Orthorhombic Pt3Zn3As2 from first principles

This crystal was derived from Pt3Zn3Sb2 (Pmm2; itself made from Ag3Sn by substitution) by replacing Sb by As.

We optimised the atoms and lattice with plane-wave PBEsol in VASP, keeping the symmetry. For comparison we relaxed it with the machine-learned potential PET-OMat-S.

Computing times, on virtual CPUs of a shared server
Method | k-points | One run
PBEsol (VASP) | 8×6×8 | 2.6 min on 2 CPUs
PET-OMat-S | n/a | under 1 s on 1 CPU
One run is the wall time to compute the 8-atom cell from scratch, at fixed geometry with those k-points, plus any analysis of its bands, orbitals and charges, which differs between methods.

A machine-learned potential finds that this structure, once disturbed, distorts and gains at least 42 meV per atom. The density of states is a broadened average over interpolated bands, and can be 20% or more from the value at the Fermi level itself.

data_Pt3Zn3As2
_symmetry_space_group_name_H-M 'Pmm2'
_symmetry_Int_Tables_number 25
_cell_length_a 4.73
_cell_length_b 5.801
_cell_length_c 4.475
_cell_angle_alpha 90
_cell_angle_beta 90
_cell_angle_gamma 90
loop_
_atom_site_label
_atom_site_fract_x
_atom_site_fract_y
_atom_site_fract_z
Zn1 0 0.5 0.354
Zn2 0.5 0.2371 0.1279
As1 0 0 0.3805
As2 0.5 0.5 0.6493
Pt1 0.5 0 0.621
Pt2 0 0.2539 0.8697

At 0 K, PET-OMat-S finds it unstable, with imaginary vibration at the zone centre (down to 60i cm⁻¹).

Formation energy (eV/atom): PBEsol gives −0.161, PET-OMat-S gives −0.174
Volume per atom (Å³): PBEsol gives 15.35, PET-OMat-S gives 16.06
Density of states at E_F (states/eV per atom): PBEsol gives 0.44

It has no band gap in PBEsol.